Relaxed structures: Si4Ge3Sn

In Si4Ge3Sn, every Si atom was replaced by Ti or Zr. Each began in the structure of Si4Ge3Sn, and the atoms and the lattice relaxed within its symmetry.

Si4Ge3Sn (P3m1), relaxed in PBEsol (VASP):
{"group": "P3m1", "cell": {"a": 3.98, "c": 13.147}, "sites": [["Ge", "1a", 0, 0, 0.4222], ["Ge", "1a", 0, 0, 0.9055], ["Ge", "1c", "2/3", "1/3", 0.8418], ["Si", "1a", 0, 0, 0.0878], ["Si", "1a", 0, 0, 0.6032], ["Si", "1b", "1/3", "2/3", 0.1421], ["Si", "1c", "2/3", "1/3", 0.6577], ["Sn", "1b", "1/3", "2/3", 0.3396]]}
